Relaxed structures: FeIr3

In FeIr3, one Fe atom in 8 was replaced by Ge or Sb. All runs used one cell of 32 atoms, in which the atoms and the lattice relaxed.

Ge substituting for Fe in FeIr3 (Pm-3m), 1 in 8, spin-polarized, relaxed in r2SCAN:
{"group": "Pm-3m", "cell": {"a": 7.63}, "sites": [["Fe", "1b", 0.5, 0.5, 0.5], ["Fe", "3c", 0, 0.5, 0.5], ["Fe", "3d", 0, 0, 0.5], ["Ge", "1a", 0, 0, 0], ["Ir", "12i", 0, 0.2519, 0.2519], ["Ir", "12j", 0.2504, 0.2504, 0.5]]}

Ge substituting for Fe in FeIr3 (Pm-3m), 1 in 8, spin-polarized, relaxed in PBEsol (doubtful):
{"group": "Pm-3m", "cell": {"a": 7.552}, "sites": [["Fe", "1b", 0.5, 0.5, 0.5], ["Fe", "3c", 0, 0.5, 0.5], ["Fe", "3d", 0, 0, 0.5], ["Ge", "1a", 0, 0, 0], ["Ir", "12i", 0, 0.2532, 0.2532], ["Ir", "12j", 0.2499, 0.2499, 0.5]]}

Sb substituting for Fe in FeIr3 (Pm-3m), 1 in 8, spin-polarized, relaxed in r2SCAN:
{"group": "Pm-3m", "cell": {"a": 7.659}, "sites": [["Fe", "1b", 0.5, 0.5, 0.5], ["Fe", "3c", 0, 0.5, 0.5], ["Fe", "3d", 0, 0, 0.5], ["Ir", "12i", 0, 0.2553, 0.2553], ["Ir", "12j", 0.2507, 0.2507, 0.5], ["Sb", "1a", 0, 0, 0]]}

Sb substituting for Fe in FeIr3 (Pm-3m), 1 in 8, spin-polarized, relaxed in PBEsol (doubtful):
{"group": "Pm-3m", "cell": {"a": 7.576}, "sites": [["Fe", "1b", 0.5, 0.5, 0.5], ["Fe", "3c", 0, 0.5, 0.5], ["Fe", "3d", 0, 0, 0.5], ["Ir", "12i", 0, 0.2558, 0.2558], ["Ir", "12j", 0.2507, 0.2507, 0.5], ["Sb", "1a", 0, 0, 0]]}
